Ta3VB4 (Cm)

Ta3VB4 was modelled from TaB (Cmcm) by replacing 25% of the Ta by V in an ordered pattern.

We optimised the atoms and lattice with plane-wave r2SCAN in VASP, keeping the symmetry. We then ran RPA@r2SCAN (VASP) on the result. For comparison we relaxed it with the machine-learned potential PET-MAD-S 1.6.

Computing times, on virtual CPUs of a shared Intel Xeon server
Method | k-points | One run
r2SCAN (VASP) | 8×8×8 | not given
r2SCAN (GPAW) | 8×8×8 | 3.3 min on 8 CPUs
TASK (VASP) | 8×8×8 | not given
RPA@r2SCAN (VASP) | n/a | not given
PET-MAD-S 1.6 | n/a | under 1 s on 1 CPU
One run is the wall time to compute the 8-atom cell from scratch, at fixed geometry with those k-points, plus any analysis of its bands, orbitals and charges, which differs between methods. The RPA's time for a cell covers about twenty starts of its program, on the primitive cell and several k-meshes, which count as one run.

The RPA's numerical error is about 5 meV per atom in a crystal with a clear gap and 15 in one without, or at times three times that, so it doesn't resolve smaller differences. The density of states is a broadened average over interpolated bands, and can be 20% or more from the value at the Fermi level itself.

The crystal is monoclinic (Cm). Its primitive cell in extended XYZ format, in Å:
8
Lattice="3.2346 0.0002 3.111 -3.2346 -0.0002 3.111 1.617 -4.2782 0" pbc="T T T"
B -1.637 -0.5 3.889
B 1.637 -0.491 3.889
B 3.234 -3.753 2.329
B -0.001 -3.753 2.337
V 1.618 -3.063 0.778
Ta 1.616 -3.032 3.889
Ta 0.001 -1.261 5.447
Ta 0.001 -1.261 2.331

At 0 K, PET-MAD-S 1.6 finds no imaginary vibration in a supercell of 64 atoms. Its r2SCAN energy of mixing from TaB and VB in the Cmcm structure is +35 meV/atom. In RPA@r2SCAN (VASP), at the r2SCAN geometry, this crystal's energy of mixing from TaB and VB in the Cmcm structure is 30.1 meV/atom. Between two structures, the frozen 4f shell of Ta can add up to 5 meV per atom for each 1% by which their volumes differ.

Property | Method and value
Formation energy (eV/atom) | r2SCAN gives −0.843, RPA@r2SCAN gives −0.828, PET-MAD-S 1.6 gives −0.866
Volume per atom (Å³) | r2SCAN gives 10.76, PET-MAD-S 1.6 gives 10.74
Bulk modulus (GPa) | PET-MAD-S 1.6 gives 251
Density of states within 0.4 eV of E_F (states/eV per atom) | r2SCAN gives 0.25

It has no band gap in r2SCAN, and the states at the Fermi level are mainly Ta d and V d.